Relaxed structures: SmNi2Ge2

Films of SmNi2Ge2 with (100) faces were cut to different thicknesses. Each has the bulk's composition, and bare surfaces. The in-plane lattice was held at the bulk's, and all atoms relaxed.

SmNi2Ge2 (I4/mmm), spin-polarized, relaxed in PBEsol:
{"group": "I4/mmm", "cell": {"a": 4.06, "c": 9.873}, "sites": [["Ge", "4e", 0, 0, 0.368], ["Ni", "4d", 0, 0.5, 0.25], ["Sm", "2a", 0, 0, 0]]}

The (100) surface of SmNi2Ge2 (I4/mmm), 4.1 Å film, spin-polarized, relaxed in PBEsol:
10
Lattice="9.8727 0 0 0 4.0595 0 0 0 15.0297" pbc="T T F"
Ge 1.368 2.03 6.245
Ge 8.505 2.03 6.245
Ni 2.306 0 6.81
Ni 7.567 0 6.81
Sm 4.936 2.03 6.756
Ni 2.63 2.03 8.22
Ni 7.243 2.03 8.22
Sm 0 0 8.274
Ge 3.569 0 8.785
Ge 6.304 0 8.785

The (100) surface of SmNi2Ge2 (I4/mmm), 8.1 Å film, spin-polarized, relaxed in PBEsol:
20
Lattice="9.8727 0 0 0 4.0595 0 0 0 19.0892" pbc="T T F"
Ge 1.43 2.03 6.33
Ge 8.443 2.03 6.33
Sm 4.936 2.03 6.568
Ni 2.426 0 6.759
Ni 7.447 0 6.759
Sm 0 0 8.308
Ni 2.503 2.03 8.433
Ni 7.37 2.03 8.433
Ge 3.669 0 8.685
Ge 6.203 0 8.685
Ge 1.267 2.03 10.404
Ge 8.606 2.03 10.404
Ni 2.434 0 10.656
Ni 7.439 0 10.656
Sm 4.936 2.03 10.781
Ni 2.51 2.03 12.33
Ni 7.363 2.03 12.33
Sm 0 0 12.522
Ge 3.506 0 12.76
Ge 6.366 0 12.76
